Relaxed structures: Si2CGe

The amount of P in Si2CGe was varied, by putting it in place of one C atom in cells of 32 and 16 atoms. In each cell the atoms and the lattice relaxed.

P substituting for C in Si2CGe (Pmn21), 12.5% P, relaxed in PBEsol (VASP):
32
Lattice="-4.8817 -0.0033 7.0007 -4.8817 -0.0033 -7.0007 -4.8865 -7.1711 0" pbc="T T T"
Ge -7.33 -4.544 -5.228
Si -8.611 -6.516 -4.977
Si -5.81 -4.825 -3.496
Ge -4.948 -2.617 -3.524
Si -6.295 -0.677 -3.521
C -9.776 -6.515 -3.42
Ge -7.408 -4.57 -1.815
Si -8.272 -2.353 -1.778
Si -3.431 -2.373 -1.794
C -7.295 -0.706 -1.807
C -2.496 -0.708 -1.767
Si -8.767 -6.534 -1.711
C -9.79 -6.486 0
P -4.864 -6.478 0
Si -10.726 -4.82 0
Si -5.995 -4.563 0
Ge -9.768 -2.628 0
Ge -4.903 -2.506 0
Si -1.613 -0.85 0
Si -6.332 -0.624 0
Si -8.767 -6.534 1.711
Ge -7.408 -4.57 1.815
Si -8.272 -2.353 1.778
Si -3.431 -2.373 1.794
C -7.295 -0.706 1.807
C -2.496 -0.708 1.767
C -9.776 -6.515 3.42
Si -5.81 -4.825 3.496
Ge -4.948 -2.617 3.524
Si -6.295 -0.677 3.521
Si -8.611 -6.516 4.977
Ge -7.33 -4.544 5.228

P substituting for C in Si2CGe (Pmn21), 25% P, relaxed in PBEsol (VASP):
16
Lattice="-4.8681 -0.0101 3.6436 -4.8681 -0.0101 -3.6436 -0.0147 -7.1927 0" pbc="T T T"
Ge -2.461 -4.567 -1.811
Si -3.447 -2.379 -1.782
C -2.445 -0.752 -1.75
Si -3.754 -6.559 -1.552
C -4.927 -6.55 0
P -9.655 -6.505 0
Si -5.899 -4.878 0
Si -1.021 -4.556 0
Ge -4.958 -2.649 0
Ge -9.674 -2.522 0
Si -1.56 -0.816 0
Si -6.364 -0.692 0
Si -3.754 -6.559 1.552
Ge -2.461 -4.567 1.811
Si -3.447 -2.379 1.782
C -2.445 -0.752 1.75
